Relaxed structures: Ti3CN2

One point defect at a time was put into Ti3CN2: C vacancy; N vacancy; Ti vacancy (next to 4 C and 2 N). The perfect cell has 30 atoms. Its lattice was held, and the atoms relaxed.

A neutral C vacancy in Ti3CN2 (I4/mmm), 30-atom cell, relaxed in r2SCAN (VASP):
{"group": "I4/m", "cell": {"a": 6.74, "c": 12.848}, "sites": [["C", "8h", 0.1012, 0.3021, 0.5], ["N", "4e", 0, 0, 0.3316], ["N", "16i", 0.0997, 0.2986, 0.1672], ["Ti", "2b", 0, 0, 0.5], ["Ti", "4e", 0, 0, 0.1755], ["Ti", "8h", 0.1058, 0.3096, 0], ["Ti", "16i", 0.1054, 0.3043, 0.3356]]}

A neutral N vacancy in Ti3CN2 (I4/mmm), 30-atom cell, relaxed in r2SCAN (VASP):
{"group": "I4", "cell": {"a": 6.74, "c": 12.848}, "sites": [["C", "2a", 0, 0, 0.2992], ["C", "8c", 0.0995, 0.2989, 0.8006], ["N", "2a", 0, 0, 0.633], ["N", "8c", 0.0999, 0.2988, 0.1314], ["N", "8c", 0.1014, 0.3015, 0.4681], ["Ti", "2a", 0, 0, 0.1402], ["Ti", "2a", 0, 0, 0.4651], ["Ti", "2a", 0, 0, 0.7926], ["Ti", "8c", 0.1024, 0.3015, 0.2994], ["Ti", "8c", 0.104, 0.3033, 0.6357], ["Ti", "8c", 0.109, 0.3132, 0.9653]]}

A neutral N vacancy in Ti3CN2 (I4/mmm), 30-atom cell, relaxed in PBEsol (VASP):
{"group": "I4", "cell": {"a": 6.688, "c": 12.736}, "sites": [["C", "2a", 0, 0, 0.2992], ["C", "8c", 0.0994, 0.2988, 0.8007], ["N", "2a", 0, 0, 0.6333], ["N", "8c", 0.1, 0.2987, 0.1318], ["N", "8c", 0.1014, 0.3016, 0.4678], ["Ti", "2a", 0, 0, 0.1401], ["Ti", "2a", 0, 0, 0.466], ["Ti", "2a", 0, 0, 0.7921], ["Ti", "8c", 0.1024, 0.3015, 0.2994], ["Ti", "8c", 0.1042, 0.3036, 0.6349], ["Ti", "8c", 0.109, 0.3137, 0.9658]]}

A neutral Ti vacancy (next to 4 C and 2 N) in Ti3CN2 (I4/mmm), 30-atom cell, relaxed in r2SCAN (VASP):
{"group": "I4/m", "cell": {"a": 6.74, "c": 12.848}, "sites": [["C", "2b", 0, 0, 0.5], ["C", "8h", 0.1008, 0.3045, 0], ["N", "4e", 0, 0, 0.1757], ["N", "16i", 0.1015, 0.3003, 0.3335], ["Ti", "4e", 0, 0, 0.3385], ["Ti", "8h", 0.1086, 0.3012, 0.5], ["Ti", "16i", 0.0964, 0.2951, 0.1613]]}
